Relaxed structures: YCuZn

Films of YCuZn with (10-10) faces were cut to different thicknesses. Each has the bulk's composition, and bare surfaces. Indices refer to the conventional cell of the ordered crystal (P-62m). The in-plane lattice was held at the bulk's, and all atoms relaxed.

YCuZn (P-62m), relaxed in PBEsol:
{"group": "P-62m", "cell": {"a": 7.045, "c": 3.77}, "sites": [["Cu", "1a", 0, 0, 0], ["Cu", "2d", "1/3", "2/3", 0.5], ["Y", "3f", 0, 0.412, 0], ["Zn", "3g", 0, 0.7565, 0.5]]}

The (10-10) surface of YCuZn (P-62m), 6.1 Å film, relaxed in r2SCAN:
9
Lattice="3.8015 0 0 0 7.1202 0 0 0 18.0274" pbc="T T F"
Y 0 2.135 6.635
Cu 1.901 7.013 7.001
Zn 1.901 4.49 7.57
Zn 1.901 1.857 9.014
Cu 0 3.539 9.014
Y 0 6.49 9.014
Zn 1.901 4.49 10.458
Cu 1.901 7.013 11.026
Y 0 2.135 11.392

The (10-10) surface of YCuZn (P-62m), 6.1 Å film, relaxed in PBEsol:
9
Lattice="3.7695 0 0 0 7.0454 0 0 0 18.0274" pbc="T T F"
Y 0 2.098 6.655
Cu 1.885 6.953 7.022
Zn 1.885 4.448 7.578
Zn 1.885 1.823 9.014
Cu 0 3.494 9.014
Y 0 6.435 9.014
Zn 1.885 4.448 10.449
Cu 1.885 6.953 11.005
Y 0 2.098 11.372

The (10-10) surface of YCuZn (P-62m), 12.2 Å film, relaxed in r2SCAN:
18
Lattice="3.8015 0 0 0 7.1202 0 0 0 24.1288" pbc="T T F"
Y 0 2.203 6.601
Cu 1.901 7.032 6.903
Zn 1.901 4.473 7.581
Y 0 6.5 8.92
Zn 1.901 1.826 9.011
Cu 0 3.539 9.04
Zn 1.901 4.444 10.494
Cu 1.901 7.084 11.005
Y 0 2.06 11.518
Y 0 5.62 12.611
Cu 1.901 3.524 13.123
Zn 1.901 0.884 13.635
Zn 1.901 5.386 15.118
Cu 0 7.099 15.088
Y 0 2.94 15.209
Zn 1.901 0.913 16.548
Cu 1.901 3.472 17.226
Y 0 5.763 17.528

The (10-10) surface of YCuZn (P-62m), 12.2 Å film, relaxed in PBEsol:
18
Lattice="3.7695 0 0 0 7.0454 0 0 0 24.1288" pbc="T T F"
Y 0 2.162 6.651
Cu 1.885 6.98 6.968
Zn 1.885 4.441 7.613
Zn 1.885 1.787 9.035
Y 0 6.433 8.956
Cu 0 3.496 9.063
Zn 1.885 4.397 10.519
Cu 1.885 7.013 11.023
Y 0 2.04 11.519
Y 0 5.563 12.61
Cu 1.885 3.49 13.105
Zn 1.885 0.874 13.609
Zn 1.885 5.31 15.094
Cu 0 7.019 15.066
Y 0 2.91 15.173
Zn 1.885 0.918 16.516
Cu 1.885 3.458 17.161
Y 0 5.685 17.478

The (10-10) surface of YCuZn (P-62m), 18.3 Å film, relaxed in r2SCAN:
27
Lattice="3.8015 0 0 0 7.1202 0 0 0 30.2302" pbc="T T F"
Y 0 2.189 6.574
Cu 1.901 7.023 6.865
Zn 1.901 4.466 7.567
Y 0 6.502 8.882
Zn 1.901 1.829 8.982
Cu 0 3.538 9.019
Zn 1.901 4.458 10.465
Cu 1.901 7.091 10.972
Y 0 2.059 11.506
Y 0 5.66 12.592
Cu 1.901 3.555 13.056
Zn 1.901 0.857 13.629
Cu 0 0.005 15.115
Y 0 2.939 15.115
Zn 1.901 5.405 15.115
Zn 1.901 0.857 16.601
Cu 1.901 3.555 17.175
Y 0 5.66 17.638
Y 0 2.059 18.725
Cu 1.901 7.091 19.259
Zn 1.901 4.458 19.765
Zn 1.901 1.829 21.249
Cu 0 3.538 21.211
Y 0 6.502 21.348
Zn 1.901 4.466 22.663
Cu 1.901 7.023 23.365
Y 0 2.189 23.656

The (10-10) surface of YCuZn (P-62m), 18.3 Å film, relaxed in PBEsol:
27
Lattice="3.7695 0 0 0 7.0454 0 0 0 30.2302" pbc="T T F"
Y 0 2.153 6.661
Cu 1.885 6.972 6.969
Zn 1.885 4.437 7.628
Zn 1.885 1.793 9.041
Y 0 6.436 8.959
Cu 0 3.498 9.075
Zn 1.885 4.41 10.523
Cu 1.885 7.021 11.027
Y 0 2.043 11.541
Y 0 5.596 12.618
Cu 1.885 3.515 13.081
Zn 1.885 0.851 13.633
Y 0 2.902 15.115
Zn 1.885 5.329 15.115
Cu 0 7.044 15.115
Zn 1.885 0.851 16.598
Cu 1.885 3.515 17.149
Y 0 5.596 17.613
Y 0 2.043 18.69
Cu 1.885 7.021 19.203
Zn 1.885 4.41 19.707
Zn 1.885 1.793 21.189
Cu 0 3.498 21.155
Y 0 6.436 21.271
Zn 1.885 4.437 22.602
Cu 1.885 6.972 23.261
Y 0 2.153 23.569
